Hf2Ni4ZnGa (P-3m1)

The starting structure is a calculated one from the Open Quantum Materials Database.

How was it computed?
The geometry is from r2SCAN (our DFT code, 500 eV cutoff) under symmetry constraints. Single-point runs followed with the hybrid HSE06 (our DFT code). Values from PBEsol (our DFT code) and the machine-learned potential PET-OMat-S follow a separate relaxation.

Computing times, on virtual CPUs of a shared AMD EPYC server
Method | k-points | One run
r2SCAN (our DFT code) | 10×10×4 | 62 s on 1 CPU
r2SCAN (VASP) | 10×10×4 | not given
PBEsol (our DFT code) | 10×10×4 | 30 s on 1 CPU
r2SCAN+rVV10 (our DFT code) | 10×10×4 | 39 s on 1 CPU
HSE06 (our DFT code) | 10×10×4 | 87 s on 8 CPUs
PET-OMat-S | n/a | under 1 s on 1 CPU
One run is the wall time to compute the 8-atom cell from scratch, at fixed geometry with those k-points, plus any analysis of its bands, orbitals and charges, which differs between methods.

The properties listed below are for a state with no moment on Ni. HSE06 tends to make a metal's bands too wide and its moments too large, so a GGA is often nearer to measurement. The density of states is a broadened average over interpolated bands, and can be 20% or more from the value at the Fermi level itself.

Where are the atoms?
The crystal is trigonal (P-3m1). Its primitive cell in fractional coordinates:
a, b, c = 4.043, 4.043, 7.954 Å; α, β, γ = 90°, 90°, 120°
Ni 0.3333 0.6667 0.5865
Ni 0.6667 0.3333 0.4135
Ni 0.3333 0.6667 0.9142
Ni 0.6667 0.3333 0.0858
Zn 0 0 0
Ga 0 0 0.5
Hf 0.3333 0.6667 0.2489
Hf 0.6667 0.3333 0.7511

What does the calculation predict?
Property | r2SCAN | HSE06 | PBEsol | PET-OMat-S
Formation energy (eV/atom) | −0.516 | n/a | −0.532 | −0.522
Volume per atom (Å³) | 14.07 | n/a | 13.90 | 14.37
Bulk modulus (GPa) | n/a | n/a | 172 | 158
Density of states at E_F (states/eV per atom) | 0.63 | 0.52 | 0.65 | n/a
Shear modulus (GPa) | n/a | n/a | 64 | 62
Debye temperature from elasticity (K) | n/a | n/a | 337 | 333
Highest phonon at Γ (cm⁻¹) | n/a | n/a | 263 | 256

It has no band gap in r2SCAN. It has none in HSE06 either.

What is known of its stability?
At 0 K, PBEsol finds no imaginary vibration at the zone centre.